Tetragonal Mn2Co2SbAs from first principles

Mn2Co2SbAs was built from MnPtSb (F-43m) by replacing Pt by Co, then making a 1 + 1 superlattice of Sb and As (001) planes.

The geometry is from PBE (Quantum ESPRESSO, 40 Ry cutoff) under symmetry constraints. Values from the machine-learned potential PET-OMat-S follow a separate relaxation.

Computing times, on virtual CPUs of a shared server
Method | k-points | One run
PBE (Quantum ESPRESSO) | 10×10×7 | 2 min on 8 CPUs
r2SCAN (VASP) | 10×10×7 | not given
PET-OMat-S | n/a | under 1 s on 1 CPU
One run is the wall time to compute the 6-atom cell from scratch, at fixed geometry with those k-points, plus any analysis of its bands, orbitals and charges, which differs between methods.

The density of states is a broadened average over interpolated bands, and can be 20% or more from the value at the Fermi level itself. The formation energy's elemental references include antiferromagnetic fcc Mn. Bulk Mn2Co2SbAs (1 + 1 superlattice) was computed with parallel spins. At its relaxed geometry under PBE, one antiparallel start ends about 130 meV per magnetic atom higher, and no other order was tried.

Property | PBE | PET-OMat-S
Formation energy (eV/atom) | −0.113 | −0.152
Spin moment per atom (μB) | 1.00 | n/a
Volume per atom (Å³) | 15.34 | 15.15
Bulk modulus (GPa) | n/a | 132
Density of states within 0.4 eV of E_F (states/eV per atom) | 0.58 | n/a

It has no band gap in PBE, and the states at the Fermi level are mainly Co d and Mn d.

At 0 K, PET-OMat-S finds no imaginary vibration in a supercell of 48 atoms.

data_Mn2Co2SbAs
_symmetry_space_group_name_H-M 'P-4m2'
_symmetry_Int_Tables_number 115
_cell_length_a 4.017
_cell_length_b 4.017
_cell_length_c 5.702
_cell_angle_alpha 90
_cell_angle_beta 90
_cell_angle_gamma 90
loop_
_atom_site_label
_atom_site_fract_x
_atom_site_fract_y
_atom_site_fract_z
Mn1 0.5 0.5 0
Mn2 0 0 0.5
As1 0 0 0
Sb1 0.5 0.5 0.5
Co1 0 0.5 0.2277